Zr3FeSe6 (R-3)

Zr3FeSe6 was modelled from Zr3CrSe6 (R-3) by replacing Cr by Fe.

Method
Structure relaxed by r2SCAN in the program VASP. Also run on that structure: the hybrid HSE06 (VASP) and PBEsol+SOC (VASP). Relaxed separately: PBEsol (VASP).

Computing times, on virtual CPUs of a shared Intel Xeon server
Method | k-points | One run
r2SCAN (VASP) | 6×6×6 | not given
PBEsol (VASP) | 6×6×6 | not given
PBEsol+SOC (VASP) | 6×6×6 | not given
HSE06 (VASP) | 4×4×4 | not given
PBEsol+DMFT (w2dynamics) | 6×6×6 | 9.9 min on 8 CPUs
One run is the wall time to compute the 10-atom cell from scratch, at fixed geometry with those k-points, plus any analysis of its bands, orbitals and charges, which differs between methods. DMFT's k-points and times are for primitive cells, which can have fewer atoms, and one run covers its bands and all the iterations of its loop.

r2SCAN tends to overstate a metal's moments. The density of states is a broadened average over interpolated bands, and can be 20% or more from the value at the Fermi level itself. The spins were started parallel, and another order may lie lower.

Structure
The crystal is trigonal (R-3). Its primitive cell in extended XYZ format, in Å:
10
Lattice="3.2554 1.8795 6.1602 -3.2554 1.8795 6.1602 0 -3.759 6.1602" pbc="T T T"
Fe 0 0 0
Se -1.084 1.868 10.867
Se 1.084 -1.868 7.613
Se 2.16 0.005 10.867
Se -2.16 -0.005 7.613
Se -1.076 -1.873 10.867
Se 1.076 1.873 7.613
Zr 0 0 9.24
Zr 0 0 15.415
Zr 0 0 3.065

Properties
Method | Formation energy (eV/atom) | Spin moment per atom (μB) | Volume per atom (Å³) | Density of states at E_F (states/eV per atom)
r2SCAN | −1.351 | 0.32 | 22.61 | 0.54
HSE06 | n/a | 0.38 | n/a | n/a
PBEsol | −1.176 | 0.27 | 21.02 | 0.59
PBEsol+SOC | n/a | 0.29 | n/a | 0.64

It has no band gap in r2SCAN, and the states at the Fermi level are mainly Fe d and Zr d. N12 in the program VASP disagrees on the spin moment per atom, giving 0.00 μB. Dynamical mean-field theory (PBEsol+DMFT in w2dynamics; U = 6.6 eV and J = 0.82 eV on Fe d; a static U of 3 eV on Se p) describes the paramagnet at 600 K. Such results depend on U and J, and some true Mott insulators stay metals. The paramagnet is a bad metal, in which d electrons of Fe scatter too strongly to form quasiparticles, so it has no mass enhancement. It has unscreened d moments of up to 2.8 μB.

Stability
At 0 K, the machine-learned potential PET-OMat-S finds no imaginary vibration in a supercell of 80 atoms.